Relaxed structures: SrAg2Si2

Biaxial strain was applied to SrAg2Si2 in the (001) plane. Positive strain is tensile. The atoms and the rest of the lattice relaxed, so that the only stress is the imposed one.

SrAg2Si2 (I4/mmm), relaxed in optB88-vdW (CP2K):
{"group": "I4/mmm", "cell": {"a": 4.434, "c": 10.558}, "sites": [["Ag", "4d", 0, 0.5, 0.25], ["Si", "4e", 0, 0, 0.3902], ["Sr", "2a", 0, 0, 0]]}

SrAg2Si2 (I4/mmm), -2% biaxial strain in the (001) plane, relaxed in r2SCAN (VASP):
{"group": "I4/mmm", "cell": {"a": 4.302, "c": 10.648}, "sites": [["Ag", "4d", 0, 0.5, 0.25], ["Si", "4e", 0, 0, 0.3908], ["Sr", "2a", 0, 0, 0]]}

SrAg2Si2 (I4/mmm), -2% biaxial strain in the (001) plane, relaxed in optB88-vdW (CP2K):
{"group": "I4/mmm", "cell": {"a": 4.345, "c": 10.734}, "sites": [["Ag", "4d", 0, 0.5, 0.25], ["Si", "4e", 0, 0, 0.392], ["Sr", "2a", 0, 0, 0]]}

SrAg2Si2 (I4/mmm), -1% biaxial strain in the (001) plane, relaxed in r2SCAN (VASP):
{"group": "I4/mmm", "cell": {"a": 4.346, "c": 10.565}, "sites": [["Ag", "4d", 0, 0.5, 0.25], ["Si", "4e", 0, 0, 0.39], ["Sr", "2a", 0, 0, 0]]}

SrAg2Si2 (I4/mmm), -1% biaxial strain in the (001) plane, relaxed in optB88-vdW (CP2K):
{"group": "I4/mmm", "cell": {"a": 4.389, "c": 10.648}, "sites": [["Ag", "4d", 0, 0.5, 0.25], ["Si", "4e", 0, 0, 0.3911], ["Sr", "2a", 0, 0, 0]]}

SrAg2Si2 (I4/mmm), +1% biaxial strain in the (001) plane, relaxed in r2SCAN (VASP):
{"group": "I4/mmm", "cell": {"a": 4.434, "c": 10.391}, "sites": [["Ag", "4d", 0, 0.5, 0.25], ["Si", "4e", 0, 0, 0.3882], ["Sr", "2a", 0, 0, 0]]}

SrAg2Si2 (I4/mmm), +1% biaxial strain in the (001) plane, relaxed in optB88-vdW (CP2K):
{"group": "I4/mmm", "cell": {"a": 4.478, "c": 10.467}, "sites": [["Ag", "4d", 0, 0.5, 0.25], ["Si", "4e", 0, 0, 0.3892], ["Sr", "2a", 0, 0, 0]]}

SrAg2Si2 (I4/mmm), +2% biaxial strain in the (001) plane, relaxed in r2SCAN (VASP):
{"group": "I4/mmm", "cell": {"a": 4.477, "c": 10.3}, "sites": [["Ag", "4d", 0, 0.5, 0.25], ["Si", "4e", 0, 0, 0.3871], ["Sr", "2a", 0, 0, 0]]}

SrAg2Si2 (I4/mmm), +2% biaxial strain in the (001) plane, relaxed in optB88-vdW (CP2K):
{"group": "I4/mmm", "cell": {"a": 4.522, "c": 10.377}, "sites": [["Ag", "4d", 0, 0.5, 0.25], ["Si", "4e", 0, 0, 0.3882], ["Sr", "2a", 0, 0, 0]]}

SrAg2Si2 (I4/mmm), +2% biaxial strain in the (001) plane, other dimensions held, relaxed in r2SCAN (VASP):
{"group": "I4/mmm", "cell": {"a": 4.477, "c": 10.479}, "sites": [["Ag", "4d", 0, 0.5, 0.25], ["Si", "4e", 0, 0, 0.3883], ["Sr", "2a", 0, 0, 0]]}

SrAg2Si2 (I4/mmm), +2% biaxial strain in the (001) plane, other dimensions held, relaxed in optB88-vdW (CP2K):
{"group": "I4/mmm", "cell": {"a": 4.522, "c": 10.557}, "sites": [["Ag", "4d", 0, 0.5, 0.25], ["Si", "4e", 0, 0, 0.3894], ["Sr", "2a", 0, 0, 0]]}
